Relaxed structures: VO2

Biaxial strain was applied to VO2 in the (110) plane. Positive strain is tensile. The atoms and the rest of the lattice relaxed, so that the only stress is the imposed one.

VO2 (P42/mnm), -0.75% biaxial strain in the (110) plane, spin-polarized, relaxed in r2SCAN:
{"group": "Cmmm", "cell": {"a": 6.373, "b": 6.438, "c": 2.809}, "sites": [["O", "4h", 0.2005, 0, 0.5], ["O", "4i", 0, 0.2996, 0], ["V", "2a", 0, 0, 0], ["V", "2c", 0, 0.5, 0.5]]}

VO2 (P42/mnm), -0.75% biaxial strain in the (110) plane, spin-polarized, relaxed in PBEsol:
{"group": "Cmmm", "cell": {"a": 6.367, "b": 6.433, "c": 2.781}, "sites": [["O", "4h", 0.2018, 0, 0.5], ["O", "4i", 0, 0.2982, 0], ["V", "2a", 0, 0, 0], ["V", "2c", 0, 0.5, 0.5]]}

VO2 (P42/mnm), -0.75% biaxial strain in the (110) plane, spin-polarized, relaxed in HSE06:
{"group": "Cmmm", "cell": {"a": 6.352, "b": 6.416, "c": 2.827}, "sites": [["O", "4h", 0.1979, 0, 0.5], ["O", "4i", 0, 0.302, 0], ["V", "2a", 0, 0, 0], ["V", "2c", 0, 0.5, 0.5]]}

VO2 (P42/mnm), +0.75% biaxial strain in the (110) plane, spin-polarized, relaxed in r2SCAN:
{"group": "Cmmm", "cell": {"a": 6.404, "b": 6.469, "c": 2.851}, "sites": [["O", "4g", 0.199, 0.5, 0], ["O", "4j", 0, 0.1986, 0.5], ["V", "2a", 0, 0, 0], ["V", "2c", 0, 0.5, 0.5]]}

VO2 (P42/mnm), +0.75% biaxial strain in the (110) plane, spin-polarized, relaxed in HSE06:
{"group": "Cmmm", "cell": {"a": 6.384, "b": 6.448, "c": 2.869}, "sites": [["O", "4g", 0.197, 0.5, 0], ["O", "4j", 0, 0.197, 0.5], ["V", "2a", 0, 0, 0], ["V", "2c", 0, 0.5, 0.5]]}

VO2 (P42/mnm), +1.5% biaxial strain in the (110) plane, spin-polarized, relaxed in r2SCAN:
{"group": "Cmmm", "cell": {"a": 6.388, "b": 6.517, "c": 2.873}, "sites": [["O", "4g", 0.1982, 0.5, 0], ["O", "4j", 0, 0.1973, 0.5], ["V", "2a", 0, 0, 0], ["V", "2c", 0, 0.5, 0.5]]}

VO2 (P42/mnm), +1.5% biaxial strain in the (110) plane, spin-polarized, relaxed in HSE06:
{"group": "Cmmm", "cell": {"a": 6.369, "b": 6.496, "c": 2.891}, "sites": [["O", "4g", 0.1966, 0.5, 0], ["O", "4j", 0, 0.1965, 0.5], ["V", "2a", 0, 0, 0], ["V", "2c", 0, 0.5, 0.5]]}

VO2 (P42/mnm), +1.5% biaxial strain in the (110) plane, spin-polarized, relaxed in HSEsol:
{"group": "Cmmm", "cell": {"a": 6.318, "b": 6.445, "c": 2.872}, "sites": [["O", "4g", 0.197, 0.5, 0], ["O", "4j", 0, 0.197, 0.5], ["V", "2a", 0, 0, 0], ["V", "2c", 0, 0.5, 0.5]]}

VO2 (P42/mnm), +1.5% biaxial strain in the (110) plane, other dimensions held, spin-polarized, relaxed in r2SCAN:
{"group": "Cmmm", "cell": {"a": 6.421, "b": 6.517, "c": 2.873}, "sites": [["O", "4g", 0.1978, 0.5, 0], ["O", "4j", 0, 0.1971, 0.5], ["V", "2a", 0, 0, 0], ["V", "2c", 0, 0.5, 0.5]]}

VO2 (P42/mnm), +1.5% biaxial strain in the (110) plane, other dimensions held, spin-polarized, relaxed in PBEsol:
{"group": "Cmmm", "cell": {"a": 6.415, "b": 6.511, "c": 2.844}, "sites": [["O", "4g", 0.1996, 0.5, 0], ["O", "4j", 0, 0.1993, 0.5], ["V", "2a", 0, 0, 0], ["V", "2c", 0, 0.5, 0.5]]}

VO2 (P42/mnm), +1.5% biaxial strain in the (110) plane, other dimensions held, spin-polarized, relaxed in HSE06:
{"group": "Cmmm", "cell": {"a": 6.4, "b": 6.496, "c": 2.891}, "sites": [["O", "4g", 0.1964, 0.5, 0], ["O", "4j", 0, 0.1964, 0.5], ["V", "2a", 0, 0, 0], ["V", "2c", 0, 0.5, 0.5]]}
